Magnetic moments of LaFe3In6 (Pmmn)

The starting structure is that of LaNi3In6 (Pmmn), with Ni replaced by Fe.

Method
VASP relaxed the atoms and the lattice in PBE, with PBE PAW potentials (Fe_pv, In_d, La), a 520 eV cutoff, Gaussian smearing of 0.1 eV and 6×4×2 k-points along the computed cell's own vectors. The spins are collinear and spin–orbit coupling is left out, so no moment has an orbital part. An atom's moment is the part within a sphere round it, so the atoms' moments needn't add up to the cell's. In a test, such moments on V to Ni lay typically 0.2 to 0.4 μB from measured ordered moments. In a test, a search of spin orders like the one below ended with antiparallel spins for three in four known antiferromagnets, and with parallel ones for seven in eight ferromagnets.

Computing times, on virtual CPUs of a shared server
Method | k-points | Work | Runs | Total CPU time
PBE (VASP) | 6×4×2 | 1 cell of 20 atoms, relaxed | 8 | 19 h
A total includes any relaxation, mostly from another method's geometry, and further runs for band edges, spin states, other properties or references, whose cells and meshes can differ.

The PBE formation energy is against the pure elements, each relaxed by the same method, and has no fitted corrections. In a test on known compounds, such values lay typically 0.05 eV per atom from measured enthalpies, and over 0.18 in one case of ten. It doesn't show whether the crystal is stable against other compounds.

Structure
The crystal is orthorhombic (Pmmn). Its 20-atom cell in fractional coordinates:
a, b, c = 4.439, 7.702, 12.485 Å; α, β, γ = 90°, 90°, 90°
Fe 0.5 0 0.5393
Fe 0 0.5 0.4607
Fe 0 0.337 0.0529
Fe 0 0.663 0.0529
Fe 0.5 0.163 0.9471
Fe 0.5 0.837 0.9471
In 0 0.7105 0.8337
In 0 0.7999 0.5841
In 0 0.5 0.2485
In 0.5 0.2105 0.1663
In 0 0 0.0185
In 0 0.2895 0.8337
In 0.5 0.5 0.9815
In 0.5 0.7895 0.1663
In 0.5 0.2999 0.4159
In 0 0.2001 0.5841
In 0.5 0.7001 0.4159
In 0.5 0 0.7515
La 0.5 0.5 0.6734
La 0 0 0.3266

Spin moments in μB, in the same order of atoms:
PBE: −2.09 −2.09 2.27 2.27 2.27 2.27 −0.04 0.04 −0.01 −0.04 −0.08 −0.04 −0.08 −0.04 0.04 0.04 0.04 −0.01 0.03 0.03

Results
Net spin moment of the 20-atom cell: PBE gives 4.69 μB
Formation energy: PBE gives −0.050 eV/atom
Volume: PBE gives 21.34 Å³ per atom

In PBE the state given has antiparallel spins that don't cancel, and no gap or one of under 0.1 eV. Its spins started with sizes of 3 μB on Fe. The crystal was first relaxed from a start with parallel spins, and two other patterns of signs were then tried at that geometry. The lower lay 5 meV per atom of Fe below the first state, so it was relaxed in its turn and is the one given. The first had parallel spins, with a net moment of 12.32 μB for this cell. So small a difference leaves the true order open. The relaxation kept the symmetry of the atoms and their starting spins. Any distortions of under 0.02 Å were then averaged out.